Relaxed structures: Zr4AlN2

One point defect at a time was put into Zr4AlN2: Zr vacancy (3-fold site); O interstitial. The perfect cell has 28 atoms. Its lattice was held, and the atoms relaxed.

Zr4AlN2 (Cmcm), relaxed in r2SCAN+D3(BJ)-ATM:
{"group": "Cmcm", "cell": {"a": 3.361, "b": 11.222, "c": 11.665}, "sites": [["Al", "4c", 0, 0.1091, 0.25], ["N", "8f", 0, 0.367, 0.0609], ["Zr", "4a", 0, 0, 0], ["Zr", "4c", 0, 0.4178, 0.25], ["Zr", "8f", 0, 0.2617, 0.6044]]}

A neutral Zr vacancy (3-fold site) in Zr4AlN2 (Cmcm), 28-atom cell, relaxed in r2SCAN:
27
Lattice="1.6857 5.6271 0 -6.7429 0 0 -3.3714 0 11.6946" pbc="T T T"
Zr 1.682 5.625 0.01
N -3.372 4.135 0.679
N 0.006 4.145 0.719
Zr -5.038 2.681 1.237
Zr -1.703 2.715 1.225
Zr -3.375 4.751 2.895
Al -6.78 1.299 3.015
Al -3.338 1.273 2.995
Zr -0.001 4.683 2.958
Zr -4.981 2.709 4.769
Zr -1.776 2.734 4.807
N -3.373 4.221 5.077
N -6.75 4.133 5.191
Zr -3.393 0.076 5.844
Zr -5.045 5.597 5.8
N -5.154 1.442 6.55
N -1.6 1.398 6.574
Zr -6.756 2.876 7.1
Al -4.809 4.288 8.61
Al -1.938 4.279 8.603
Zr -8.448 0.81 8.719
Zr -5.003 1.022 8.727
Zr -6.751 2.996 10.383
Zr -3.349 2.907 10.544
N -8.397 1.496 10.974
N -5.076 1.524 10.992
Zr -6.738 0.034 11.669

A neutral Zr vacancy (3-fold site) in Zr4AlN2 (Cmcm), 28-atom cell, relaxed in PBEsol (doubtful: it relaxed to a cell whose proportions differ from the given one's by over 8%):
27
Lattice="1.6711 5.576 0 -6.6845 0 0 -3.3423 0 11.6319" pbc="T T T"
Zr -0.004 0.002 0.011
N -3.344 4.102 0.673
N 0.006 4.11 0.72
Zr -4.996 2.665 1.22
Zr -1.687 2.698 1.21
Zr 0.001 4.637 2.944
Zr -3.348 4.702 2.875
Al -6.719 1.299 3.003
Al -3.311 1.272 2.979
Zr -4.94 2.695 4.75
Zr -1.758 2.718 4.789
N -3.344 4.185 5.061
N -6.69 4.098 5.169
Zr -3.361 0.07 5.817
Zr -5.001 5.545 5.772
N -5.092 1.433 6.523
N -1.599 1.391 6.548
Zr -6.694 2.838 7.059
Al -1.929 4.215 8.531
Al -4.77 4.241 8.551
Zr -8.381 0.797 8.673
Zr -4.953 1.007 8.682
Zr -6.693 2.957 10.335
Zr -3.322 2.883 10.489
N -8.326 1.48 10.908
N -5.031 1.509 10.929
Zr -6.679 0.032 11.606

A neutral Zr vacancy (3-fold site) in Zr4AlN2 (Cmcm), 28-atom cell, relaxed in r2SCAN+D3(BJ)-ATM:
27
Lattice="1.6806 5.6111 0 -6.7223 0 0 -3.3611 0 11.6653" pbc="T T T"
Zr 1.677 5.61 0.01
N -3.361 4.125 0.677
N 0.006 4.135 0.717
Zr -5.022 2.672 1.235
Zr -1.697 2.705 1.224
Zr -3.365 4.738 2.888
Al -6.758 1.296 3.008
Al -3.329 1.269 2.987
Zr -0.001 4.672 2.951
Zr -4.966 2.7 4.755
Zr -1.77 2.725 4.793
N -3.362 4.209 5.068
N -6.73 4.123 5.179
Zr -3.383 0.074 5.83
Zr -5.029 5.581 5.787
N -5.135 1.439 6.535
N -1.598 1.394 6.559
Zr -6.736 2.87 7.084
Al -4.792 4.274 8.584
Al -1.937 4.263 8.576
Zr -8.423 0.804 8.699
Zr -4.987 1.018 8.706
Zr -6.731 2.99 10.355
Zr -3.338 2.901 10.516
N -8.372 1.49 10.946
N -5.061 1.519 10.964
Zr -6.717 0.034 11.641

A neutral O interstitial in Zr4AlN2 (Cmcm), 28-atom cell, relaxed in r2SCAN:
29
Lattice="1.6857 5.6271 0 -6.7429 0 0 -3.3714 0 11.6946" pbc="T T T"
N -3.299 4.117 0.644
N 0.047 4.112 0.632
Zr -4.994 2.671 1.144
Zr -1.631 2.673 1.147
Al -6.683 1.221 2.867
Al -3.311 1.221 2.862
Zr -3.311 4.68 2.872
Zr 0.061 4.68 2.857
Zr -5.002 2.673 4.582
Zr -1.622 2.671 4.585
N -6.67 4.117 5.085
N -3.324 4.112 5.098
Zr -4.989 5.61 5.789
Zr -1.625 5.6 5.789
N -1.613 1.435 6.469
N -5.013 1.557 6.497
Zr -3.258 2.919 7.042
Zr -6.743 3.009 7.073
Zr -8.281 0.802 8.712
Zr -5.081 1.023 8.712
O -1.651 2.907 8.712
Al -4.905 4.341 8.712
Al -1.747 4.684 8.712
Zr -3.258 2.919 10.381
Zr -6.743 3.009 10.35
N -5.013 1.557 10.927
N -8.356 1.435 10.954
Zr -8.368 5.6 11.634
Zr -4.989 5.61 11.635

A neutral O interstitial in Zr4AlN2 (Cmcm), 28-atom cell, relaxed in PBEsol (doubtful: it relaxed to a cell whose proportions differ from the given one's by over 8%):
29
Lattice="1.6711 5.576 0 -6.6845 0 0 -3.3423 0 11.6319" pbc="T T T"
N -3.273 4.084 0.641
N 0.05 4.074 0.628
Zr -4.95 2.657 1.135
Zr -1.617 2.663 1.137
Al -3.283 1.217 2.846
Zr 0.06 4.634 2.841
Al -6.625 1.217 2.852
Zr -3.282 4.634 2.858
Zr -4.959 2.663 4.561
Zr -1.608 2.657 4.564
N -6.616 4.084 5.058
N -3.292 4.074 5.071
Zr -4.943 5.561 5.755
Zr -1.613 5.552 5.756
N -1.595 1.42 6.438
N -4.972 1.54 6.464
Zr -3.227 2.878 6.996
Zr -6.688 2.972 7.026
Zr -8.2 0.79 8.665
Zr -5.046 1.024 8.665
O -1.638 2.868 8.665
Al -4.856 4.288 8.665
Al -1.742 4.649 8.665
Zr -3.227 2.878 10.334
Zr -6.688 2.972 10.304
N -8.28 1.42 10.892
N -4.972 1.54 10.866
Zr -8.298 5.552 11.574
Zr -4.943 5.561 11.576

A neutral O interstitial in Zr4AlN2 (Cmcm), 28-atom cell, relaxed in r2SCAN+D3(BJ)-ATM:
29
Lattice="1.6806 5.6111 0 -6.7223 0 0 -3.3611 0 11.6653" pbc="T T T"
N -3.289 4.107 0.642
N 0.047 4.101 0.63
Zr -4.978 2.661 1.143
Zr -1.626 2.663 1.147
Zr 0.06 4.669 2.85
Al -6.662 1.217 2.86
Al -3.301 1.217 2.855
Zr -3.301 4.669 2.865
Zr -4.987 2.663 4.568
Zr -1.617 2.661 4.571
N -6.65 4.107 5.073
N -3.314 4.101 5.085
Zr -4.973 5.594 5.774
Zr -1.62 5.585 5.775
N -1.608 1.429 6.453
N -4.998 1.551 6.48
Zr -3.248 2.913 7.026
Zr -6.722 3.003 7.057
Zr -8.255 0.797 8.69
Zr -5.067 1.019 8.69
O -1.647 2.899 8.69
Al -4.889 4.329 8.69
Al -1.744 4.672 8.69
Zr -6.722 3.003 10.323
Zr -3.248 2.913 10.354
N -8.33 1.429 10.927
N -4.998 1.551 10.9
Zr -8.343 5.585 11.605
Zr -4.973 5.594 11.606
